Computed properties of CuScTe2 (P-4m2)

CuScTe2 was built from CuAlTe2 (Pm) by replacing Al by Sc.

VASP relaxed the cell in rev-vdW-DF2, with PBE PAW potentials (Sc_sv, Cu, Te), a 500 eV cutoff, Gaussian smearing of 0.1 eV. That geometry also served for the hybrid HSE06+D3(BJ) (VASP) and TASK (VASP). A copy was also relaxed with r2SCAN+D3(BJ) (GPAW).

Computing times, on virtual CPUs of a shared Intel Xeon server
Method | k-points | One run
rev-vdW-DF2 (VASP) | 9×9×6 | not given
r2SCAN+D3(BJ) (GPAW) | 9×9×6 | 3.1 min on 8 CPUs
TASK (VASP) | 9×9×6 | not given
HSE06+D3(BJ) (VASP) | 8×8×6 | not given
RPA@r2SCAN (VASP) | n/a | not given
One run is the wall time to compute the 4-atom cell from scratch, at fixed geometry with those k-points, plus any analysis of its bands, orbitals and charges, which differs between methods. HSE06+D3(BJ) (VASP) takes its exact exchange from every second k-point along each axis. The RPA's time for a cell covers about twenty starts of its program, on the primitive cell and several k-meshes, which count as one run.

Spin-orbit coupling is left out of the properties listed below, though the crystal holds Te. TASK is a meta-GGA for band gaps, whose exchange depends strongly on the kinetic energy density, with LDA correlation.

The crystal is tetragonal (P-4m2). Its primitive cell in JSON:
{"lattice_angstrom": [[4.3381, 0.0, 0.0122], [0.0, 4.3381, 0.0], [-0.0174, 0.0, 6.1885]], "species": ["Sc", "Cu", "Te", "Te"], "fractional": [[0.5276, 0.5, 0.0006], [0.0276, 0.0, 0.0006], [0.5276, 0.0, 0.2737], [0.0276, 0.5, 0.7275]]}

Property | rev-vdW-DF2 | HSE06+D3(BJ) | r2SCAN+D3(BJ) | TASK
Band gap (eV) | 1.23 | 2.02 | 1.44 | 1.78
Formation energy (eV/atom) | −0.689 | n/a | −0.810 | n/a
Volume per atom (Å³) | 29.12 | n/a | 29.13 | n/a
Bulk modulus (GPa) | 19 | n/a | 21 | n/a
Harmonic-mean electron mass (m_e) | 1.281 | n/a | 0.907 | 1.022
Harmonic-mean hole mass (m_e) | 0.56 | n/a | 0.62 | 0.63
Shear modulus (GPa) | 12 | n/a | 13 | n/a
Highest TO phonon at Γ (cm⁻¹) | 267 | n/a | 274 | n/a

In rev-vdW-DF2 the gap is indirect; the valence edge is mainly Cu d and Te p; the conduction edge is mainly Sc d.

At 0 K, rev-vdW-DF2 finds no imaginary vibration at the zone centre. The RPA's numerical error is about 5 meV per atom in a crystal with a clear gap and 15 in one without, or at times three times that, so it doesn't resolve smaller differences. In RPA@r2SCAN (VASP), at the rev-vdW-DF2 geometry and so with some strain energy, this crystal's formation energy from the elements is −0.814 eV/atom.